Monoclinic ScCr2Si2 from first principles

The starting structure is that of ScFe2Si2 (Pma2), with Fe replaced by Cr.

Method
VASP relaxed the atoms and the lattice in PBE, with PBE PAW potentials (Si, Sc_sv, Cr_pv), a 520 eV cutoff, Gaussian smearing of 0.1 eV and 5×4×4 k-points along the computed cell's own vectors. The spins are collinear and spin–orbit coupling is left out, so no moment has an orbital part. An atom's moment is the part within a sphere round it, so the atoms' moments needn't add up to the cell's. In a test, such moments on V to Ni lay typically 0.2 to 0.4 μB from measured ordered moments. In a test, a search of spin orders like the one below ended with antiparallel spins for three in four known antiferromagnets, and with parallel ones for seven in eight ferromagnets.

Computing times, on virtual CPUs of a shared server
Method | k-points | Work | Runs | Total CPU time
PBE (VASP) | 5×4×4 | 1 cell of 20 atoms, relaxed | 8 | 6.6 h
A total includes any relaxation, mostly from another method's geometry, and further runs for band edges, spin states, other properties or references, whose cells and meshes can differ.

The relaxed crystal lies within 0.1 Å of the higher symmetry Pbcm. In a test of crystals so near a higher symmetry, about one in twenty had stopped over 1 meV per atom short of its minimum. The PBE formation energy is against the pure elements, each relaxed by the same method, and has no fitted corrections. In a test on known compounds, such values lay typically 0.05 eV per atom from measured enthalpies, and over 0.18 in one case of ten. It doesn't show whether the crystal is stable against other compounds.

Structure
The crystal is monoclinic (P2/c). Its 20-atom cell in extended XYZ format, in Å:
20
Lattice="5.0402 -0.0058 0 -0.0085 7.4494 0 0 0 7.6414" pbc="T T T"
Si 1.229 2.224 3.214
Si 3.807 1.495 4.428
Si 1.225 5.949 4.428
Si 3.803 5.22 3.214
Si 2.516 3.722 7.346
Si 0 0 0.299
Si 2.52 -0.003 0.296
Si -0.004 3.725 7.342
Sc 1.255 4.753 1.976
Sc 3.772 6.415 5.666
Sc 1.26 1.028 5.666
Sc 3.776 2.691 1.976
Cr 1.258 1.907 0.862
Cr 3.778 1.812 6.779
Cr 1.254 5.632 6.779
Cr 3.773 5.536 0.862
Cr 2.516 3.722 4.828
Cr 0 0 2.814
Cr 2.52 -0.003 2.813
Cr -0.004 3.725 4.827

Spin moments in μB, in the same order of atoms:
PBE: −0.01 0.01 0.01 −0.01 −0.02 −0.02 0.02 0.02 −0.03 0.03 0.03 −0.03 1.32 −1.32 −1.32 1.32 1.82 1.42 −1.82 −1.42

Results
Net spin moment of the 20-atom cell: PBE gives 0.00 μB
Formation energy: PBE gives −0.403 eV/atom
Volume: PBE gives 14.35 Å³ per atom

In PBE the state given has antiparallel spins that cancel, and no gap or one of under 0.1 eV. Its spins started with sizes of 3 μB on Cr. The crystal was first relaxed from a start with parallel spins, and two other patterns of signs were then tried at that geometry. The lower lay 15 meV per atom of Cr below the first state, so it was relaxed in its turn and is the one given. The first had parallel spins, with a net moment of 8.14 μB for this cell. An order that wasn't tried may lie lower. The relaxation kept the symmetry of the atoms and their starting spins. Any distortions of under 0.02 Å were then averaged out. The crystal started in the space group Pma2 and ended in P2/c. That change may belong to this one state at 0 K, and need not be seen in a sample.